Relaxed structures: TiNiGe

Hydrostatic pressure was applied to TiNiGe. The atoms and the lattice relaxed at each pressure.

TiNiGe (F-43m), relaxed in AM05 (SIESTA):
{"group": "F-43m", "cell": {"a": 5.584}, "sites": [["Ge", "4a", 0, 0, 0], ["Ni", "4d", 0.25, 0.25, 0.75], ["Ti", "4b", 0, 0, 0.5]]}

TiNiGe (F-43m), at 3 GPa, relaxed in PBEsol (VASP):
{"group": "F-43m", "cell": {"a": 5.558}, "sites": [["Ge", "4a", 0, 0, 0], ["Ni", "4d", 0.25, 0.25, 0.75], ["Ti", "4b", 0, 0, 0.5]]}

TiNiGe (F-43m), at 3 GPa, relaxed in LDA (GPAW):
{"group": "F-43m", "cell": {"a": 5.507}, "sites": [["Ge", "4a", 0, 0, 0], ["Ni", "4d", 0.25, 0.25, 0.75], ["Ti", "4b", 0, 0, 0.5]]}

TiNiGe (F-43m), at 3 GPa, relaxed in r2SCAN (GPAW):
{"group": "F-43m", "cell": {"a": 5.586}, "sites": [["Ge", "4a", 0, 0, 0], ["Ni", "4d", 0.25, 0.25, 0.75], ["Ti", "4b", 0, 0, 0.5]]}

TiNiGe (F-43m), at 3 GPa, relaxed in AM05 (SIESTA):
{"group": "F-43m", "cell": {"a": 5.554}, "sites": [["Ge", "4a", 0, 0, 0], ["Ni", "4d", 0.25, 0.25, 0.75], ["Ti", "4b", 0, 0, 0.5]]}

TiNiGe (F-43m), at 6 GPa, relaxed in PBEsol (VASP):
{"group": "F-43m", "cell": {"a": 5.527}, "sites": [["Ge", "4a", 0, 0, 0], ["Ni", "4d", 0.25, 0.25, 0.75], ["Ti", "4b", 0, 0, 0.5]]}

TiNiGe (F-43m), at 6 GPa, relaxed in LDA (GPAW):
{"group": "F-43m", "cell": {"a": 5.479}, "sites": [["Ge", "4a", 0, 0, 0], ["Ni", "4d", 0.25, 0.25, 0.75], ["Ti", "4b", 0, 0, 0.5]]}

TiNiGe (F-43m), at 6 GPa, relaxed in r2SCAN (GPAW):
{"group": "F-43m", "cell": {"a": 5.556}, "sites": [["Ge", "4a", 0, 0, 0], ["Ni", "4d", 0.25, 0.25, 0.75], ["Ti", "4b", 0, 0, 0.5]]}

TiNiGe (F-43m), at 6 GPa, relaxed in AM05 (SIESTA):
{"group": "F-43m", "cell": {"a": 5.524}, "sites": [["Ge", "4a", 0, 0, 0], ["Ni", "4d", 0.25, 0.25, 0.75], ["Ti", "4b", 0, 0, 0.5]]}

TiNiGe (F-43m), at 12 GPa, relaxed in PBEsol (VASP):
{"group": "F-43m", "cell": {"a": 5.472}, "sites": [["Ge", "4a", 0, 0, 0], ["Ni", "4d", 0.25, 0.25, 0.75], ["Ti", "4b", 0, 0, 0.5]]}

TiNiGe (F-43m), at 12 GPa, relaxed in LDA (GPAW):
{"group": "F-43m", "cell": {"a": 5.428}, "sites": [["Ge", "4a", 0, 0, 0], ["Ni", "4d", 0.25, 0.25, 0.75], ["Ti", "4b", 0, 0, 0.5]]}

TiNiGe (F-43m), at 12 GPa, relaxed in r2SCAN (GPAW):
{"group": "F-43m", "cell": {"a": 5.501}, "sites": [["Ge", "4a", 0, 0, 0], ["Ni", "4d", 0.25, 0.25, 0.75], ["Ti", "4b", 0, 0, 0.5]]}

TiNiGe (F-43m), at 12 GPa, relaxed in AM05 (SIESTA):
{"group": "F-43m", "cell": {"a": 5.466}, "sites": [["Ge", "4a", 0, 0, 0], ["Ni", "4d", 0.25, 0.25, 0.75], ["Ti", "4b", 0, 0, 0.5]]}
